Relaxed structures: Ga4AlP5

One point defect at a time was put into Ga4AlP5: P vacancy (site 4 of 5); P interstitial. The perfect cell has 30 atoms. Its lattice was held, and the atoms relaxed.

A neutral P vacancy (site 4 of 5) in Ga4AlP5 (Cm), 30-atom cell, relaxed in PBE (VASP):
29
Lattice="6.4549 -5.8407 -0.0012 6.4549 5.8407 -0.0012 -4.696 0 8.297" pbc="T T T"
Ga 6.475 -1.949 0.015
Ga 0.02 0.003 0.017
P 7.026 0.068 1.153
P 7.026 3.826 1.153
P 7.055 -3.894 1.256
Al 2.882 -1.92 1.711
Al 9.337 -0.027 1.71
Al 2.969 1.947 1.66
P 3.501 -3.894 2.895
P 3.467 0.032 2.983
P 3.467 3.862 2.983
Ga 5.86 -3.894 3.33
Ga 5.84 -0.004 3.258
Ga 5.84 3.898 3.258
P 6.469 -1.943 4.549
P 6.426 1.947 4.528
P 0.014 -0.004 4.55
Ga 2.342 -3.894 4.978
Ga 2.343 0.158 5.188
Ga 2.343 3.736 5.188
P 2.903 -1.939 6.224
P 9.358 -0.008 6.223
Ga 5.248 -1.967 6.594
Ga -1.206 0.02 6.595
Ga 5.559 1.947 6.716
P -0.559 1.947 7.838
P -0.617 -1.9 7.922
P 5.838 -0.046 7.921
Ga 1.87 1.947 7.879

A neutral P interstitial in Ga4AlP5 (Cm), 30-atom cell, spin-polarized, relaxed in PBE (VASP):
31
Lattice="6.4549 -5.8407 -0.0012 6.4549 5.8407 -0.0012 -4.696 0 8.297" pbc="T T T"
Ga 6.463 -1.947 0.018
Ga 12.875 -0.009 0.029
Ga 6.42 1.956 0.03
P 7.006 -3.923 1.243
P 7.006 0.029 1.243
P 7.213 3.894 1.184
Al 9.354 0.05 1.601
Al 2.9 1.897 1.603
Al 3.044 -1.947 1.659
P 4.325 3.894 2.097
P 3.537 -3.919 2.92
P 3.537 0.025 2.92
P 8.849 -1.947 3.004
Ga 5.879 -3.888 3.343
Ga 5.879 -0.006 3.343
Ga 6.242 3.894 3.361
P 0.056 0.027 4.588
P 6.511 1.919 4.587
P 6.322 -1.947 4.667
Ga 2.38 -3.924 5.007
Ga 2.38 0.03 5.007
Ga 2.175 3.894 5.29
P 2.876 -1.947 6.236
P -3.499 0.015 6.297
P 2.956 1.932 6.296
Ga -1.145 -0.033 6.63
Ga 5.31 1.98 6.629
Ga 5.167 -1.947 6.693
P 5.838 0.026 7.842
P -0.617 1.921 7.843
P -0.539 -1.947 7.883
